CoCuGe2 (Pmn21)

The starting structure is that of NiSi (Pnma), with Ni replaced by equal parts of Co and Cu and Si replaced by Ge in one ordered arrangement.

Method
Structure relaxed by PBE in the program GPAW. Relaxed separately: the machine-learned potential PET-OMat-S.

Computing times, on virtual CPUs of a shared server
Method | k-points | One run
PBE (GPAW) | 11×7×7 | 2.7 min on 4 CPUs
PET-OMat-S | n/a | under 1 s on 1 CPU
One run is the wall time to compute the 8-atom cell from scratch, at fixed geometry with those k-points, plus any analysis of its bands, orbitals and charges, which differs between methods.

The density of states is a broadened average over interpolated bands, and can be 20% or more from the value at the Fermi level itself. The properties listed below are for a state with no moment on Co.

Properties
Property | Method and value
Formation energy (eV/atom) | PBE gives −0.050, PET-OMat-S gives −0.048
Volume per atom (Å³) | PBE gives 14.16, PET-OMat-S gives 14.12
Bulk modulus (GPa) | PET-OMat-S gives 121
Density of states within 0.4 eV of E_F (states/eV per atom) | PBE gives 0.47

It has no band gap in PBE.

Stability
At 0 K, PET-OMat-S finds no imaginary vibration in a supercell of 64 atoms.

Structure
The crystal is orthorhombic (Pmn21). Its primitive cell in POSCAR format:
CoCuGe2
1.0
3.5301 0 0
0 5.423 0
0 0 5.9161
Co Cu Ge
2 2 4
Direct
0 0.2498 0.6897
0.5 0.7502 0.1897
0.5 0.2344 0.313
0 0.7656 0.813
0 0.9272 0.4106
0.5 0.5511 0.5867
0 0.4489 0.0867
0.5 0.0728 0.9106